Relaxed structures: BaTiO3

In BaTiO3, one Ti atom in 8 was replaced by Ni, Zr or In. All runs used one cell of 40 atoms, in which the atoms and the lattice relaxed.

BaTiO3 (Amm2), relaxed in r2SCAN:
{"group": "Amm2", "cell": {"a": 3.963, "b": 5.716, "c": 5.748}, "sites": [["Ba", "2a", 0, 0, 0.0096], ["O", "2a", 0, 0, 0.4915], ["O", "4e", 0.5, 0.243, 0.7383], ["Ti", "2b", 0.5, 0, 0.5252]]}

Ni substituting for Ti in BaTiO3 (Amm2), 1 in 8, relaxed in r2SCAN:
{"group": "Fmm2", "cell": {"a": 11.365, "b": 15.813, "c": 11.432}, "sites": [["Ba", "8c", 0, 0.1221, 0.1264], ["Ba", "8c", 0, 0.1257, 0.6195], ["Ba", "16e", 0.2467, 0.124, 0.3695], ["Ni", "4a", 0, 0, 0.3722], ["O", "8c", 0, 0.1223, 0.3777], ["O", "8c", 0, 0.1255, 0.878], ["O", "8d", 0.1171, 0, 0.2598], ["O", "8d", 0.122, 0, 0.7541], ["O", "8d", 0.1258, 0, 0.5034], ["O", "8d", 0.129, 0, 0.0041], ["O", "16e", 0.1221, 0.2497, 0.7553], ["O", "16e", 0.1278, 0.2499, 0.5053], ["O", "16e", 0.2495, 0.1242, 0.6281], ["Ti", "4a", 0, 0, 0.863], ["Ti", "8b", 0.25, 0.25, 0.1129], ["Ti", "8c", 0, 0.2487, 0.8639], ["Ti", "8d", 0.2473, 0, 0.6106]]}

Zr substituting for Ti in BaTiO3 (Amm2), 1 in 8, relaxed in r2SCAN:
{"group": "Fmm2", "cell": {"a": 11.489, "b": 15.98, "c": 11.541}, "sites": [["Ba", "8c", 0, 0.1259, 0.6227], ["Ba", "8c", 0, 0.1262, 0.1192], ["Ba", "16e", 0.2477, 0.1259, 0.8702], ["O", "8c", 0, 0.1243, 0.88], ["O", "8c", 0, 0.1306, 0.379], ["O", "8d", 0.1203, 0, 0.7566], ["O", "8d", 0.1286, 0, 0.5064], ["O", "8d", 0.1287, 0, 0.0056], ["O", "8d", 0.1299, 0, 0.248], ["O", "16e", 0.1214, 0.2488, 0.7558], ["O", "16e", 0.1288, 0.2491, 0.006], ["O", "16e", 0.2495, 0.1255, 0.628], ["Ti", "4a", 0, 0, 0.8616], ["Ti", "8b", 0.25, 0.25, 0.1115], ["Ti", "8c", 0, 0.2486, 0.8616], ["Ti", "8d", 0.2435, 0, 0.1164], ["Zr", "4a", 0, 0, 0.3733]]}

Zr substituting for Ti in BaTiO3 (Amm2), 1 in 8, relaxed in PBEsol:
{"group": "Fmm2", "cell": {"a": 11.387, "b": 15.908, "c": 11.425}, "sites": [["Ba", "8c", 0, 0.126, 0.6232], ["Ba", "8c", 0, 0.1262, 0.1192], ["Ba", "16e", 0.2476, 0.126, 0.8705], ["O", "8c", 0, 0.1243, 0.8796], ["O", "8c", 0, 0.1305, 0.379], ["O", "8d", 0.1214, 0, 0.7556], ["O", "8d", 0.1276, 0, 0.0046], ["O", "8d", 0.1282, 0, 0.5067], ["O", "8d", 0.1303, 0, 0.2481], ["O", "16e", 0.1224, 0.2488, 0.7549], ["O", "16e", 0.1278, 0.249, 0.0051], ["O", "16e", 0.2496, 0.1256, 0.6278], ["Ti", "4a", 0, 0, 0.8629], ["Ti", "8b", 0.25, 0.25, 0.113], ["Ti", "8c", 0, 0.2485, 0.8631], ["Ti", "8d", 0.244, 0, 0.1174], ["Zr", "4a", 0, 0, 0.3737]]}

In substituting for Ti in BaTiO3 (Amm2), 1 in 8, spin-polarized, relaxed in r2SCAN:
{"group": "Fmm2", "cell": {"a": 11.497, "b": 16.016, "c": 11.543}, "sites": [["Ba", "8c", 0, 0.125, 0.6213], ["Ba", "8c", 0, 0.1251, 0.1214], ["Ba", "16e", 0.2499, 0.125, 0.8705], ["In", "4a", 0, 0, 0.3748], ["O", "8c", 0, 0.1233, 0.8802], ["O", "8c", 0, 0.1344, 0.3789], ["O", "8d", 0.1202, 0, 0.7563], ["O", "8d", 0.1278, 0, 0.0043], ["O", "8d", 0.1313, 0, 0.5095], ["O", "8d", 0.1335, 0, 0.2446], ["O", "16e", 0.1219, 0.2473, 0.7551], ["O", "16e", 0.1289, 0.248, 0.006], ["O", "16e", 0.2497, 0.1263, 0.6274], ["Ti", "4a", 0, 0, 0.863], ["Ti", "8b", 0.25, 0.25, 0.1121], ["Ti", "8c", 0, 0.2489, 0.8616], ["Ti", "8d", 0.2431, 0, 0.1173]]}

In substituting for Ti in BaTiO3 (Amm2), 1 in 8, spin-polarized, relaxed in PBEsol:
{"group": "Fmm2", "cell": {"a": 11.395, "b": 15.947, "c": 11.427}, "sites": [["Ba", "8c", 0, 0.1252, 0.1215], ["Ba", "8c", 0, 0.1253, 0.6217], ["Ba", "16e", 0.2498, 0.1252, 0.871], ["In", "4a", 0, 0, 0.3751], ["O", "8c", 0, 0.1232, 0.8798], ["O", "8c", 0, 0.1347, 0.3788], ["O", "8d", 0.1213, 0, 0.7552], ["O", "8d", 0.1268, 0, 0.0032], ["O", "8d", 0.1311, 0, 0.5096], ["O", "8d", 0.1336, 0, 0.2448], ["O", "16e", 0.123, 0.247, 0.7541], ["O", "16e", 0.1279, 0.2476, 0.0051], ["O", "16e", 0.2497, 0.1263, 0.6272], ["Ti", "4a", 0, 0, 0.8644], ["Ti", "8b", 0.25, 0.25, 0.1137], ["Ti", "8c", 0, 0.2487, 0.8633], ["Ti", "8d", 0.2438, 0, 0.1184]]}
